Trigonal GaB4N5 from first principles

GaB4N5 was derived from AlB4N5 (R3m; itself made from BN by substitution) by replacing Al by Ga.

We optimised the atoms and lattice with plane-wave r2SCAN in VASP, keeping the symmetry. For comparison we relaxed it with PBEsol (VASP) and the machine-learned potential PET-MAD-S 1.6.

Computing times, on virtual CPUs of a shared Intel Xeon server
Method | k-points | One run
r2SCAN (VASP) | 13×13×13 | 4.4 min on 2 CPUs
PBEsol (VASP) | 13×13×13 | 4.4 min on 1 CPU
r2SCAN+rVV10 (VASP) | 13×13×13 | 14 min on 1 CPU
PET-MAD-S 1.6 | n/a | under 1 s on 1 CPU
One run is the wall time to compute the 10-atom cell from scratch, at fixed geometry with those k-points, plus any analysis of its bands, orbitals and charges, which differs between methods.

Band gap (eV): r2SCAN gives 2.77, PBEsol gives 2.12
Formation energy (eV/atom): r2SCAN gives −0.924, PBEsol gives −0.952, PET-MAD-S 1.6 gives −0.936
Volume per atom (Å³): r2SCAN gives 6.92, PBEsol gives 6.87, PET-MAD-S 1.6 gives 6.90
Bulk modulus (GPa): PET-MAD-S 1.6 gives 306
Harmonic-mean electron mass (m_e): r2SCAN gives 0.492, PBEsol gives 0.479
Harmonic-mean hole mass (m_e): r2SCAN gives 0.88, PBEsol gives 0.90

In r2SCAN the gap is indirect; the valence edge is mainly N p; the conduction edge is mainly Ga d, B p and N s. The tight-binding model GFN1-xTB disagrees on the harmonic-mean electron mass, giving 2.862 m_e.

At 0 K, PET-MAD-S 1.6 finds no imaginary vibration at the zone centre.

Trigonal, R3m (No. 160, hexagonal axes), with a = 2.684 Å, c = 33.280 Å
B 3a (0, 0, 0.4058), 3a (0, 0, 0.8014), 3a (0, 0, 0.1969), 3a (0, 0, 0.5925)
N 3a (0, 0, 0.3606), 3a (0, 0, 0.7552), 3a (0, 0, 0.1507), 3a (0, 0, 0.5461), 3a (0, 0, 0.9413)
Ga 3a (0, 0, 0.9996)

Ga has 4 N at 1.80 to 1.94 Å; B has 4 N at 1.51 to 1.64 Å.